Crystal record: PbV2ZrO6 (Fm-3m)

This crystal was derived from PbTi2SnO6 (Fm-3m; itself made from PbTiO3 by substitution) by replacing Ti by V, then replacing Sn by Zr.

Method
Structure relaxed by PBEsol in the program VASP. Also run on that structure: r2SCAN (VASP) and all-electron LDA (FLEUR). Relaxed separately: the machine-learned potential PET-OMat-S.

Computing times, on virtual CPUs of a shared server
Method | k-points | One run
PBEsol (VASP) | 7×7×7 | not given
LDA (FLEUR) | 7×7×7 | 17 min on 2 CPUs
r2SCAN (VASP) | 7×7×7 | not given
PET-OMat-S | n/a | under 1 s on 1 CPU
One run is the wall time to compute the 10-atom cell from scratch, at fixed geometry with those k-points, plus any analysis of its bands, orbitals and charges, which differs between methods.

A machine-learned potential finds that this structure, once disturbed, distorts and gains at least 450 meV per atom. The density of states is a broadened average over interpolated bands, and can be 20% or more from the value at the Fermi level itself. In a related crystal, the spin moment per atom still moved on a denser k-mesh. PBEsol often misses the gap of magnetic compounds like this one. The spins were started parallel, and another order may lie lower.

Structure
The crystal is cubic (Fm-3m). Its primitive cell in POSCAR format:
PbV2ZrO6
1.0
0 3.7917 3.7917
3.7917 0 3.7917
3.7917 3.7917 0
O V Zr Pb
6 2 1 1
Direct
0 0.5 0
0 0 0.5
0.5 0 0
0.5 0 0.5
0.5 0.5 0
0 0.5 0.5
0.25 0.25 0.25
0.75 0.75 0.75
0.5 0.5 0.5
0 0 0

Properties
Property | Method and value
Formation energy (eV/atom) | PBEsol gives −2.085
Spin moment per atom (μB) | PBEsol gives 0.09, r2SCAN gives 0.40, LDA gives 0.00
Volume per atom (Å³) | PBEsol gives 10.90, PET-OMat-S gives 11.91
Bulk modulus (GPa) | PET-OMat-S gives 170
Density of states at E_F (states/eV per atom) | PBEsol gives 0.55, r2SCAN gives 0.50, LDA gives 0.60

It has no band gap in PBEsol, and the states at the Fermi level are mainly V d and Zr d.

Stability
At 0 K, PET-OMat-S finds it unstable, with imaginary vibration at the zone centre (down to 341i cm⁻¹).